Mn3Fe3Sb2P (P-6)

This crystal was derived from MnFeAs (P-62m) by replacing As by P, then replacing 66.7% of the P by Sb in an ordered pattern.

How was it computed?
r2SCAN: meta-GGA DFT (VASP), gave the structure
PBEsol: plane-wave DFT (VASP), relaxed for itself
revTPSS: meta-GGA DFT (VASP), at the r2SCAN geometry

Computing times, on virtual CPUs of a shared Intel Xeon server
Method | k-points | One run
r2SCAN (VASP) | 6×6×10 | not given
r2SCAN (GPAW) | 6×6×10 | 5 min on 8 CPUs
PBEsol (VASP) | 6×6×10 | not given
revTPSS (VASP) | 6×6×10 | not given
One run is the wall time to compute the 9-atom cell from scratch, at fixed geometry with those k-points, plus any analysis of its bands, orbitals and charges, which differs between methods.

r2SCAN tends to overstate a metal's moments. The formation energy's elemental references include antiferromagnetic fcc Mn and orthorhombic P. The density of states is a broadened average over interpolated bands, and can be 20% or more from the value at the Fermi level itself. Bulk Mn3Fe3Sb2P was computed with parallel spins. At its relaxed geometry under PBEsol, one antiparallel start ends about 30 meV per magnetic atom higher, and no other order was tried. That test may not hold for r2SCAN, which finds much larger moments.

Where are the atoms?
The crystal is hexagonal, P-6 (No. 174), with a = 6.594 Å, c = 3.499 Å. Its sites are Mn 3k (0.0478, 0.6032, 1/2); Fe 3j (0.0306, 0.2935, 0); P 1c (1/3, 2/3, 0); Sb 1e (2/3, 1/3, 0), 1b (0, 0, 1/2).

What does the calculation predict?
Property | r2SCAN | PBEsol | revTPSS
Formation energy (eV/atom) | −0.073 | −0.104 | n/a
Spin moment per atom (μB) | 1.68 | 1.35 | 1.53
Volume per atom (Å³) | 14.64 | 13.78 | n/a
Density of states within 0.4 eV of E_F (states/eV per atom) | 0.55 | 0.70 | 0.57

It has no band gap in r2SCAN, and the states at the Fermi level are mainly Fe d and Mn d. The machine-learned potential MACE-MPA-0 has no result, as it relaxes the crystal to another structure.